Relaxed structures: InAlP2

In InAlP2, every P atom was replaced by N or Sb. Each began in the structure of InAlP2, and the atoms and the lattice relaxed within its symmetry.

InAlP2 (R3m), relaxed in HSE06 (our DFT code):
{"group": "R3m", "cell": {"a": 4.019, "c": 39.477}, "sites": [["Al", "3a", 0, 0, 0.4976], ["Al", "3a", 0, 0, 0.7524], ["In", "3a", 0, 0, 0.0022], ["In", "3a", 0, 0, 0.2473], ["P", "3a", 0, 0, 0.1825], ["P", "3a", 0, 0, 0.4374], ["P", "3a", 0, 0, 0.6927], ["P", "3a", 0, 0, 0.9379]]}

InAlP2 (R3m), relaxed in AM05 (Quantum ESPRESSO):
{"group": "R3m", "cell": {"a": 4.015, "c": 39.397}, "sites": [["Al", "3a", 0, 0, 0.4977], ["Al", "3a", 0, 0, 0.7524], ["In", "3a", 0, 0, 0.0021], ["In", "3a", 0, 0, 0.2474], ["P", "3a", 0, 0, 0.1826], ["P", "3a", 0, 0, 0.4374], ["P", "3a", 0, 0, 0.6926], ["P", "3a", 0, 0, 0.9379]]}

InAlP2 (R3m), relaxed in optPBE-vdW (VASP):
{"group": "R3m", "cell": {"a": 4.058, "c": 39.93}, "sites": [["Al", "3a", 0, 0, 0.4974], ["Al", "3a", 0, 0, 0.7525], ["In", "3a", 0, 0, 0.0023], ["In", "3a", 0, 0, 0.2471], ["P", "3a", 0, 0, 0.1822], ["P", "3a", 0, 0, 0.4375], ["P", "3a", 0, 0, 0.6931], ["P", "3a", 0, 0, 0.938]]}

InAlP2 (R3m), relaxed in r2SCAN+D3(BJ)+SOC (our DFT code):
{"group": "R3m", "cell": {"a": 4.003, "c": 39.349}, "sites": [["Al", "3a", 0, 0, 0.4976], ["Al", "3a", 0, 0, 0.7524], ["In", "3a", 0, 0, 0.0021], ["In", "3a", 0, 0, 0.2472], ["P", "3a", 0, 0, 0.1825], ["P", "3a", 0, 0, 0.4374], ["P", "3a", 0, 0, 0.6928], ["P", "3a", 0, 0, 0.9379]]}

InAlN2 (R3m), relaxed in HSE06 (our DFT code):
{"group": "R3m", "cell": {"a": 3.299, "c": 32.752}, "sites": [["Al", "3a", 0, 0, 0.2467], ["Al", "3a", 0, 0, 0.5048], ["In", "3a", 0, 0, 0.7545], ["In", "3a", 0, 0, 0.9963], ["N", "3a", 0, 0, 0.0613], ["N", "3a", 0, 0, 0.3034], ["N", "3a", 0, 0, 0.5622], ["N", "3a", 0, 0, 0.8208]]}

InAlN2 (R3m), relaxed in AM05 (Quantum ESPRESSO):
{"group": "R3m", "cell": {"a": 3.304, "c": 32.824}, "sites": [["Al", "3a", 0, 0, 0.2466], ["Al", "3a", 0, 0, 0.5046], ["In", "3a", 0, 0, 0.7545], ["In", "3a", 0, 0, 0.9964], ["N", "3a", 0, 0, 0.0613], ["N", "3a", 0, 0, 0.3035], ["N", "3a", 0, 0, 0.5623], ["N", "3a", 0, 0, 0.8208]]}

InAlN2 (R3m), relaxed in r2SCAN+D3(BJ)+SOC (our DFT code):
{"group": "R3m", "cell": {"a": 3.29, "c": 32.798}, "sites": [["Al", "3a", 0, 0, 0.2466], ["Al", "3a", 0, 0, 0.5048], ["In", "3a", 0, 0, 0.7548], ["In", "3a", 0, 0, 0.9963], ["N", "3a", 0, 0, 0.0612], ["N", "3a", 0, 0, 0.303], ["N", "3a", 0, 0, 0.5621], ["N", "3a", 0, 0, 0.8211]]}

InAlSb2 (R3m), relaxed in HSE06 (our DFT code):
{"group": "R3m", "cell": {"a": 4.495, "c": 44.063}, "sites": [["Al", "3a", 0, 0, 0.248], ["Al", "3a", 0, 0, 0.5018], ["In", "3a", 0, 0, 0.7521], ["In", "3a", 0, 0, 0.9983], ["Sb", "3a", 0, 0, 0.0623], ["Sb", "3a", 0, 0, 0.3085], ["Sb", "3a", 0, 0, 0.5626], ["Sb", "3a", 0, 0, 0.8164]]}

InAlSb2 (R3m), relaxed in AM05 (Quantum ESPRESSO):
{"group": "R3m", "cell": {"a": 4.49, "c": 43.962}, "sites": [["Al", "3a", 0, 0, 0.248], ["Al", "3a", 0, 0, 0.5017], ["In", "3a", 0, 0, 0.7521], ["In", "3a", 0, 0, 0.9984], ["Sb", "3a", 0, 0, 0.0623], ["Sb", "3a", 0, 0, 0.3086], ["Sb", "3a", 0, 0, 0.5626], ["Sb", "3a", 0, 0, 0.8164]]}

InAlSb2 (R3m), relaxed in optPBE-vdW (VASP):
{"group": "R3m", "cell": {"a": 4.562, "c": 44.756}, "sites": [["Al", "3a", 0, 0, 0.2479], ["Al", "3a", 0, 0, 0.5019], ["In", "3a", 0, 0, 0.7522], ["In", "3a", 0, 0, 0.9982], ["Sb", "3a", 0, 0, 0.0623], ["Sb", "3a", 0, 0, 0.3083], ["Sb", "3a", 0, 0, 0.5626], ["Sb", "3a", 0, 0, 0.8166]]}

InAlSb2 (R3m), relaxed in r2SCAN+D3(BJ)+SOC (our DFT code):
{"group": "R3m", "cell": {"a": 4.476, "c": 43.904}, "sites": [["Al", "3a", 0, 0, 0.4983], ["Al", "3a", 0, 0, 0.752], ["In", "3a", 0, 0, 0.0016], ["In", "3a", 0, 0, 0.2478], ["Sb", "3a", 0, 0, 0.1835], ["Sb", "3a", 0, 0, 0.4374], ["Sb", "3a", 0, 0, 0.6916], ["Sb", "3a", 0, 0, 0.9377]]}

InAlSb2 (R3m), relaxed in LDA (CP2K):
{"group": "R3m", "cell": {"a": 4.443, "c": 43.508}, "sites": [["Al", "3a", 0, 0, 0.4983], ["Al", "3a", 0, 0, 0.752], ["In", "3a", 0, 0, 0.0016], ["In", "3a", 0, 0, 0.2479], ["Sb", "3a", 0, 0, 0.1836], ["Sb", "3a", 0, 0, 0.4374], ["Sb", "3a", 0, 0, 0.6915], ["Sb", "3a", 0, 0, 0.9377]]}
